Relaxed structures: Sr2Ir3AgSn4

In Sr2Ir3AgSn4, one Ag atom in 4 was replaced by Cu or Cd. All runs used one cell of 40 atoms, in which the atoms and the lattice relaxed.

Sr2Ir3AgSn4 (P-4m2), relaxed in r2SCAN:
{"group": "P-4m2", "cell": {"a": 4.612, "c": 10.798}, "sites": [["Ag", "1b", 0.5, 0.5, 0], ["Ir", "1a", 0, 0, 0], ["Ir", "2g", 0, 0.5, 0.626], ["Sn", "1c", 0.5, 0.5, 0.5], ["Sn", "1d", 0, 0, 0.5], ["Sn", "2g", 0, 0.5, 0.8683], ["Sr", "2g", 0, 0.5, 0.25]]}

Sr2Ir3AgSn4 (P-4m2), relaxed in PBEsol:
{"group": "P-4m2", "cell": {"a": 4.568, "c": 10.794}, "sites": [["Ag", "1b", 0.5, 0.5, 0], ["Ir", "1a", 0, 0, 0], ["Ir", "2g", 0, 0.5, 0.627], ["Sn", "1c", 0.5, 0.5, 0.5], ["Sn", "1d", 0, 0, 0.5], ["Sn", "2g", 0, 0.5, 0.868], ["Sr", "2g", 0, 0.5, 0.2502]]}

Sr2Ir3AgSn4 (P-4m2), relaxed in HSE06:
{"group": "P-4m2", "cell": {"a": 4.614, "c": 10.74}, "sites": [["Ag", "1b", 0.5, 0.5, 0], ["Ir", "1a", 0, 0, 0], ["Ir", "2g", 0, 0.5, 0.6256], ["Sn", "1c", 0.5, 0.5, 0.5], ["Sn", "1d", 0, 0, 0.5], ["Sn", "2g", 0, 0.5, 0.8683], ["Sr", "2g", 0, 0.5, 0.2508]]}

Cu substituting for Ag in Sr2Ir3AgSn4 (P-4m2), 1 in 4, relaxed in r2SCAN:
{"group": "I-4m2", "cell": {"a": 9.212, "c": 21.507}, "sites": [["Ag", "2b", 0, 0, 0.5], ["Ag", "4f", 0, 0.5, 0.0021], ["Cu", "2a", 0, 0, 0], ["Ir", "8g", 0.2478, 0.2478, 0.5], ["Ir", "8i", 0, 0.249, 0.6875], ["Ir", "8i", 0, 0.2514, 0.1855], ["Sn", "2c", 0, 0.5, 0.25], ["Sn", "2d", 0, 0.5, 0.75], ["Sn", "4e", 0, 0, 0.2487], ["Sn", "8h", 0.249, 0.251, 0.25], ["Sn", "8i", 0, 0.2383, 0.0631], ["Sn", "8i", 0, 0.2509, 0.5663], ["Sr", "8i", 0, 0.2494, 0.8755], ["Sr", "8i", 0, 0.2528, 0.3759]]}

Cu substituting for Ag in Sr2Ir3AgSn4 (P-4m2), 1 in 4, relaxed in PBEsol:
{"group": "I-4m2", "cell": {"a": 9.132, "c": 21.468}, "sites": [["Ag", "2b", 0, 0, 0.5], ["Ag", "4f", 0, 0.5, 0.002], ["Cu", "2a", 0, 0, 0], ["Ir", "8g", 0.2474, 0.2474, 0.5], ["Ir", "8i", 0, 0.2487, 0.6873], ["Ir", "8i", 0, 0.2516, 0.1849], ["Sn", "2c", 0, 0.5, 0.25], ["Sn", "2d", 0, 0.5, 0.75], ["Sn", "4e", 0, 0, 0.2484], ["Sn", "8h", 0.2488, 0.2512, 0.25], ["Sn", "8i", 0, 0.2385, 0.063], ["Sn", "8i", 0, 0.2511, 0.5665], ["Sr", "8i", 0, 0.2494, 0.8755], ["Sr", "8i", 0, 0.2528, 0.3759]]}

Cu substituting for Ag in Sr2Ir3AgSn4 (P-4m2), 1 in 4, relaxed in HSE06:
{"group": "I-4m2", "cell": {"a": 9.212, "c": 21.409}, "sites": [["Ag", "2b", 0, 0, 0.5], ["Ag", "4f", 0, 0.5, 0.0022], ["Cu", "2a", 0, 0, 0], ["Ir", "8g", 0.2482, 0.2482, 0.5], ["Ir", "8i", 0, 0.2489, 0.6877], ["Ir", "8i", 0, 0.2515, 0.1856], ["Sn", "2c", 0, 0.5, 0.25], ["Sn", "2d", 0, 0.5, 0.75], ["Sn", "4e", 0, 0, 0.2485], ["Sn", "8h", 0.2491, 0.2509, 0.25], ["Sn", "8i", 0, 0.2389, 0.0632], ["Sn", "8i", 0, 0.251, 0.5662], ["Sr", "8i", 0, 0.2496, 0.8751], ["Sr", "8i", 0, 0.2523, 0.3753]]}

Cd substituting for Ag in Sr2Ir3AgSn4 (P-4m2), 1 in 4, relaxed in r2SCAN:
{"group": "I-4m2", "cell": {"a": 9.184, "c": 21.86}, "sites": [["Ag", "2b", 0, 0, 0.5], ["Ag", "4f", 0, 0.5, 0.5001], ["Cd", "2a", 0, 0, 0], ["Ir", "8g", 0.2488, 0.2488, 0], ["Ir", "8i", 0, 0.2494, 0.188], ["Ir", "8i", 0, 0.2511, 0.686], ["Sn", "2c", 0, 0.5, 0.25], ["Sn", "2d", 0, 0.5, 0.75], ["Sn", "4e", 0, 0, 0.2512], ["Sn", "8h", 0.2491, 0.2509, 0.75], ["Sn", "8i", 0, 0.2502, 0.5658], ["Sn", "8i", 0, 0.2549, 0.0685], ["Sr", "8i", 0, 0.2484, 0.3742], ["Sr", "8i", 0, 0.2503, 0.8739]]}

Cd substituting for Ag in Sr2Ir3AgSn4 (P-4m2), 1 in 4, relaxed in PBEsol:
{"group": "I-4m2", "cell": {"a": 9.097, "c": 21.839}, "sites": [["Ag", "2b", 0, 0, 0.5], ["Ag", "4f", 0, 0.5, 0.5004], ["Cd", "2a", 0, 0, 0], ["Ir", "8g", 0.2487, 0.2487, 0], ["Ir", "8i", 0, 0.2493, 0.1875], ["Ir", "8i", 0, 0.2511, 0.6855], ["Sn", "2c", 0, 0.5, 0.25], ["Sn", "2d", 0, 0.5, 0.75], ["Sn", "4e", 0, 0, 0.2513], ["Sn", "8h", 0.2491, 0.2509, 0.75], ["Sn", "8i", 0, 0.25, 0.5659], ["Sn", "8i", 0, 0.2555, 0.0685], ["Sr", "8i", 0, 0.2482, 0.3741], ["Sr", "8i", 0, 0.2502, 0.8739]]}

Cd substituting for Ag in Sr2Ir3AgSn4 (P-4m2), 1 in 4, relaxed in HSE06:
{"group": "I-4m2", "cell": {"a": 9.175, "c": 21.794}, "sites": [["Ag", "2b", 0, 0, 0.5], ["Ag", "4f", 0, 0.5, 0], ["Cd", "2a", 0, 0, 0], ["Ir", "8g", 0.2486, 0.2486, 0], ["Ir", "8i", 0, 0.2492, 0.1884], ["Ir", "8i", 0, 0.2513, 0.686], ["Sn", "2c", 0, 0.5, 0.25], ["Sn", "2d", 0, 0.5, 0.75], ["Sn", "4e", 0, 0, 0.2516], ["Sn", "8h", 0.249, 0.251, 0.75], ["Sn", "8i", 0, 0.2503, 0.5658], ["Sn", "8i", 0, 0.2548, 0.0688], ["Sr", "8i", 0, 0.2484, 0.3738], ["Sr", "8i", 0, 0.2501, 0.8735]]}
